Relaxed structures: InGaBAs3

One point defect at a time was put into InGaBAs3: In-on-Ga antisite (site 1 of 2); In vacancy (site 2 of 2). The perfect cell has 24 atoms. Its lattice was held, and the atoms relaxed.

InGaBAs3 (P1), relaxed in PBEsol (GPAW):
24
Lattice="-0.0002 -7.7088 0 2.3621 3.8544 -6.4117 7.8726 1.9274 6.2727" pbc="T T T"
B 2.444 -0.001 -6.316
B 2.444 3.853 -6.316
B 4.495 0 -3.408
B 4.495 3.855 -3.408
Ga 1.201 -5.783 -3.169
Ga 1.201 -1.929 -3.169
As 6.504 0.001 -2.773
As 6.504 3.855 -2.773
As 3.628 -1.93 -2.665
As 3.628 1.924 -2.665
In 6.927 0.001 -0.249
In 6.927 3.856 -0.249
In 3.402 -5.778 -0.058
In 3.402 -1.923 -0.058
As 9.361 -0.004 0.576
As 9.361 3.85 0.576
As 1.988 -3.851 0.911
As 5.774 -1.926 0.887
As 1.988 0.003 0.911
As 5.774 1.928 0.887
Ga 5.597 -5.78 3.263
Ga 5.597 -1.926 3.263
As 7.921 -1.928 4.222
As 7.921 1.926 4.222

A neutral In-on-Ga antisite (site 1 of 2) in InGaBAs3 (P1), 24-atom cell, relaxed in r2SCAN (our DFT code):
24
Lattice="0 -7.739 0 2.3634 3.8695 -6.4343 7.8811 1.9347 6.2961" pbc="T T T"
B 2.446 -3.845 -6.34
B 2.445 -0.024 -6.343
B 4.528 0 -3.435
B 4.543 3.869 -3.43
Ga 1.203 -5.806 -3.16
In 1.184 -1.932 -3.191
As 6.525 0.016 -2.784
As 6.55 3.856 -2.764
As 3.732 -1.939 -2.658
As 3.626 1.931 -2.677
In 6.902 0.001 -0.251
In 6.923 3.869 -0.225
In 3.408 -1.933 -0.057
In 3.412 1.937 -0.066
As 9.359 -0.002 0.51
As 9.359 3.867 0.604
As 1.993 -3.873 0.9
As 5.78 -1.933 0.905
As 1.998 0.007 0.903
As 5.778 1.933 0.908
Ga 5.568 -5.791 3.265
Ga 5.598 -1.944 3.262
As 7.876 -2 4.26
As 7.862 1.999 4.259

A neutral In-on-Ga antisite (site 1 of 2) in InGaBAs3 (P1), 24-atom cell, relaxed in PBEsol (GPAW):
24
Lattice="-0.0002 -7.7088 0 2.3621 3.8544 -6.4117 7.8726 1.9274 6.2727" pbc="T T T"
B 2.44 -3.836 -6.308
B 2.437 -0.023 -6.312
B 4.507 0.006 -3.418
B 4.522 3.848 -3.413
Ga 1.197 -5.786 -3.16
In 1.179 -1.921 -3.178
As 6.499 0.018 -2.795
As 6.52 3.838 -2.767
As 3.727 -1.931 -2.654
As 3.631 1.925 -2.667
In 6.904 0.001 -0.274
In 6.932 3.855 -0.243
In 3.404 -1.925 -0.057
In 3.416 1.933 -0.06
As 9.352 -0.006 0.505
As 9.363 3.849 0.586
As 1.984 -3.857 0.903
As 5.778 -1.926 0.889
As 1.992 0.009 0.906
As 5.785 1.926 0.897
Ga 5.571 -5.772 3.272
Ga 5.607 -1.933 3.264
As 7.88 -1.989 4.261
As 7.859 1.991 4.264

A neutral In vacancy (site 2 of 2) in InGaBAs3 (P1), 24-atom cell, relaxed in r2SCAN (our DFT code):
23
Lattice="0 -7.739 0 2.3634 3.8695 -6.4343 7.8811 1.9347 6.2961" pbc="T T T"
B 2.385 0.014 -6.356
B 2.42 3.852 -6.355
B 4.49 0.004 -3.418
B 4.572 3.866 -3.411
Ga 1.174 -5.794 -3.194
Ga 1.197 -1.942 -3.157
As 3.616 -1.944 -2.656
As 6.489 -0.002 -2.694
As 3.613 1.945 -2.67
As 6.549 3.872 -2.646
In 6.785 -0.008 -0.098
In 3.529 -1.974 -0.017
In 3.514 1.969 -0.023
As 9.321 -0.009 0.598
As 9.248 3.878 0.581
As 5.966 -2.405 0.806
As 5.972 2.419 0.773
As 1.943 -3.862 0.919
As 2.021 -0.012 0.915
Ga 5.546 -5.797 3.156
Ga 5.543 -1.941 3.182
As 7.878 -1.94 4.208
As 7.898 1.942 4.198

A neutral In vacancy (site 2 of 2) in InGaBAs3 (P1), 24-atom cell, relaxed in PBEsol (GPAW):
23
Lattice="-0.0002 -7.7088 0 2.3621 3.8544 -6.4117 7.8726 1.9274 6.2727" pbc="T T T"
B 2.373 0.01 -6.331
B 2.413 3.831 -6.322
B 4.472 0.006 -3.403
B 4.556 3.856 -3.376
Ga 1.187 -1.936 -3.139
As 6.471 0.001 -2.719
As 3.614 1.939 -2.656
As 3.618 -1.933 -2.646
As 6.508 3.861 -2.545
In 6.778 -0.009 -0.128
In 3.554 -1.959 -0.007
In 3.539 1.96 -0.008
As 9.315 -0.014 0.587
As 9.223 3.856 0.571
As 6.025 2.454 0.724
As 6.014 -2.439 0.756
As 1.933 -3.842 0.915
As 2.017 -0.013 0.932
Ga 5.535 -5.801 3.113
Ga 9.036 -3.848 3.097
Ga 5.529 -1.903 3.137
As 7.85 -1.935 4.205
As 7.874 1.932 4.202
